Trigonal CsAu3NI from first principles

The starting structure is that of CsCu3S2 (P-3m1), with Cu replaced by Au and S replaced by equal parts of N and I in one ordered arrangement.

PBEsol: plane-wave DFT (VASP), gave the structure
PET-OMAD-S: machine-learned potential, relaxed for itself

Computing times, on virtual CPUs of a shared server
Method | k-points | One run
PBEsol (VASP) | 8×8×6 | 4.3 min on 1 CPU
PET-OMAD-S | n/a | under 1 s on 1 CPU
One run is the wall time to compute the 6-atom cell from scratch, at fixed geometry with those k-points, plus any analysis of its bands, orbitals and charges, which differs between methods.

A machine-learned potential finds that this structure, once disturbed, distorts and gains at least 34 meV per atom. Spin-orbit coupling is left out of the properties listed below, though the crystal holds I. The formation energy's elemental references include the I2 molecule.

The crystal is trigonal (P3m1). Its primitive cell in POSCAR format:
CsAu3NI
1.0
5.6744 0 0
-2.8372 4.9142 0
0 0 6.7242
N I Cs Au
1 1 1 3
Direct
0 0 0.7734
0.6667 0.3333 0.2862
0.3333 0.6667 0.5888
0.8314 0.6628 0.9505
0.8314 0.1686 0.9505
0.3372 0.1686 0.9505

Method | Band gap (eV) | Formation energy (eV/atom) | Volume per atom (Å³) | Bulk modulus (GPa)
PBEsol | 0.03 | 0.085 | 31.25 | n/a
PET-OMAD-S | n/a | 0.098 | 31.73 | 15

In GPAW, PBEsol gives a formation energy of 0.126 eV/atom.

At 0 K, PET-OMAD-S finds no imaginary vibration in a supercell of 48 atoms. In PBEsol it is unstable against its elements.